Relaxed structures: RbLi2AsCl6

In RbLi2AsCl6, a fraction x of the Li atoms was replaced by Na. Every composition used one cell of 10 atoms with 2 of these sites, and the atoms and the lattice relaxed.

RbLi2AsCl6 (R-3), relaxed in HSE06 (VASP):
{"group": "R-3", "cell": {"a": 6.397, "c": 23.542}, "sites": [["As", "3b", 0, 0, 0.5], ["Cl", "18f", 0.0006, 0.6772, 0.4408], ["Li", "6c", 0, 0, 0.1703], ["Rb", "3a", 0, 0, 0]]}

RbLi2AsCl6 (R-3), relaxed in PBEsol (GPAW):
{"group": "R-3", "cell": {"a": 6.313, "c": 23.166}, "sites": [["As", "3b", 0, 0, 0.5], ["Cl", "18f", 0.0008, 0.6742, 0.4395], ["Li", "6c", 0, 0, 0.1693], ["Rb", "3a", 0, 0, 0]]}

RbNaLiAsCl6 (R3), relaxed in PBEsol (GPAW):
{"group": "R3", "cell": {"a": 6.518, "c": 23.047}, "sites": [["As", "3a", 0, 0, 0.4991], ["Cl", "9b", 0.0079, 0.6386, 0.2281], ["Cl", "9b", 0.0104, 0.3565, 0.1043], ["Li", "3a", 0, 0, 0.8288], ["Na", "3a", 0, 0, 0.1727], ["Rb", "3a", 0, 0, 0.0023]]}

RbNaLiAsCl6 (R3), relaxed in r2SCAN (VASP):
{"group": "R3", "cell": {"a": 6.557, "c": 23.372}, "sites": [["As", "3a", 0, 0, 0.5001], ["Cl", "9b", 0.0216, 0.3426, 0.228], ["Cl", "9b", 0.0342, 0.6909, 0.1058], ["Li", "3a", 0, 0, 0.173], ["Na", "3a", 0, 0, 0.8278], ["Rb", "3a", 0, 0, 0.9978]]}

RbNa2AsCl6 (R-3), relaxed in PBEsol (GPAW):
{"group": "R-3", "cell": {"a": 6.751, "c": 22.844}, "sites": [["As", "3b", 0, 0, 0.5], ["Cl", "18f", 0.0203, 0.3124, 0.563], ["Na", "6c", 0, 0, 0.1768], ["Rb", "3a", 0, 0, 0]]}

RbNa2AsCl6 (R-3), relaxed in r2SCAN (VASP):
{"group": "R-3", "cell": {"a": 6.768, "c": 23.239}, "sites": [["As", "3b", 0, 0, 0.5], ["Cl", "18f", 0.016, 0.3118, 0.5622], ["Na", "6c", 0, 0, 0.1749], ["Rb", "3a", 0, 0, 0]]}
